NbAgCu2 (F-43m)

This crystal was built from NbAgAl2 (I-4m2; itself made from NbAl3 by substitution) by replacing Al by Cu.

How was it computed?
PBEsol: plane-wave DFT, gave the structure
PET-OMat-S: machine-learned potential, relaxed for itself

Computing times, on virtual CPUs of a shared Intel Xeon (Granite Rapids) server
Method | k-points | Work | Runs | Total CPU time
PBEsol | 9×9×9 | 5 cells of 4 atoms, relaxed, some with phonons, elastic constants, plasma energy and resistivity | 112 | 13 h
r2SCAN | 9×9×9 | 5 cells of 4 atoms, relaxed, some with phonons, elastic constants and plasma energy | 69 | 4.9 h
PET-OMat-S | n/a | 5 cells of 4 atoms, relaxed, some with phonons and elastic constants | 89 | 0.4 min
This crystal was computed as one of a series. A total includes any relaxation, mostly from another method's geometry, and further runs for band edges, spin states, other properties or references, whose cells and meshes can differ.

The cell's proportions changed by 67% as it relaxed. A machine-learned potential finds that this structure, once disturbed, distorts and gains at least 16 meV per atom. The plasma energy is the unscreened one, from the bands' slopes on the Fermi surface, which was sampled on a fine grid of its own, and not on the k-mesh. It is not the plasmon's energy, which is shifted by transitions between bands. Among metals that have been measured, Drude fits to optical data mostly come within 10% of such values for simple and noble metals. They are up to about 40% lower for transition metals and their compounds, and lower still for strongly correlated ones. The product ρλ of resistivity and mean free path follows from the Fermi surface alone, which was sampled on a fine grid of its own, and not on the k-mesh. It assumes one mean free path λ for all electrons, and gives neither ρ nor λ by itself. The smaller it is, the less resistivity a thin film's or wire's surfaces add. As a guide to real films it is rough: among metals that have been measured, fits to resistivity against thickness match it for some, and are larger for most, at times tenfold.

Where are the atoms?
The crystal is cubic (F-43m). Its primitive cell in POSCAR format:
NbAgCu2
1.0
-4.333 0 0
0 4.333 0
2.1665 -2.1665 -3.0639
Cu Nb Ag
2 1 1
Direct
0.5 0.5 0
0.75 0.25 0.5
0 0 0
0.25 0.75 0.5

What is known of its stability?
At 0 K, PBEsol finds no imaginary vibration at the zone centre, though PET-OMat-S finds it unstable, with imaginary vibration in a supercell of 32 atoms (down to 48i cm⁻¹). In PBEsol it is unstable against its elements.

What does the calculation predict?
Formation energy (eV/atom): PBEsol gives 0.264, PET-OMat-S gives 0.274
Volume per atom (Å³): PBEsol gives 14.38, PET-OMat-S gives 15.06
Drude plasma energy (mean over directions), in eV: PBEsol gives 3.39
Resistivity times mean free path, ρλ (mean over directions), in 10⁻¹⁶ Ω m²: PBEsol gives 18.1

It has no band gap in PBEsol.